NbSn2S2Se4 (P3m1)

NbSn2S2Se4 was built from TiSn2S2Se4 (P3m1; itself made from SnSe2 by substitution) by replacing Ti by Nb.

How was it computed?
We optimised the atoms and lattice with plane-wave r2SCAN+rVV10 in our DFT code, keeping the symmetry. For comparison we relaxed it with rVV10 (our DFT code) and SCAN+rVV10 (VASP).

Computing times, on virtual CPUs of a shared AMD EPYC server
Method | k-points | One run
r2SCAN+rVV10 (our DFT code) | 9×9×2 | 78 s on 1 CPU
rVV10 (our DFT code) | 9×9×2 | 41 s on 1 CPU
rSCAN (GPAW) | 9×9×2 | not given
SCAN+rVV10 (VASP) | 9×9×2 | not given
HSE06 (our DFT code) | 9×9×2 | 73 s on 6 CPUs
One run is the wall time to compute the 9-atom cell from scratch, at fixed geometry with those k-points, plus any analysis of its bands, orbitals and charges, which differs between methods.

The formation energy's elemental references include the S8 molecule. SCAN+rVV10 is the meta-GGA SCAN with nonlocal correlation for dispersion forces. The density of states is a broadened average over interpolated bands, and can be 20% or more from the value at the Fermi level itself.

Where are the atoms?
The crystal is trigonal (P3m1). Its primitive cell in JSON:
{"lattice_angstrom": [[3.6689, 0.0, 0.0], [-1.8345, 3.1774, 0.0], [0.0, 0.0, 18.3557]], "species": ["S", "S", "Nb", "Se", "Se", "Se", "Se", "Sn", "Sn"], "fractional": [[0.6667, 0.3333, 0.2579], [0.3333, 0.6667, 0.4175], [0.0, 0.0, 0.6622], [0.3333, 0.6667, 0.0886], [0.6667, 0.3333, 0.5768], [0.6667, 0.3333, 0.9114], [0.3333, 0.6667, 0.7477], [0.0, 0.0, 0.0001], [0.0, 0.0, 0.3377]]}

What is known of its stability?
At 0 K, r2SCAN+rVV10 finds no imaginary vibration at the zone centre.

What does the calculation predict?
Formation energy (eV/atom): r2SCAN+rVV10 gives −0.639, rVV10 gives −0.492, SCAN+rVV10 gives −0.555
Volume per atom (Å³): r2SCAN+rVV10 gives 23.78, rVV10 gives 24.42, SCAN+rVV10 gives 23.84
Bulk modulus (GPa): rVV10 gives 39
Density of states at E_F (states/eV per atom): r2SCAN+rVV10 gives 0.27, rVV10 gives 0.31, SCAN+rVV10 gives 0.27

It has no band gap in r2SCAN+rVV10, and the states at the Fermi level are mainly Nb d. It has none in HSE06 either.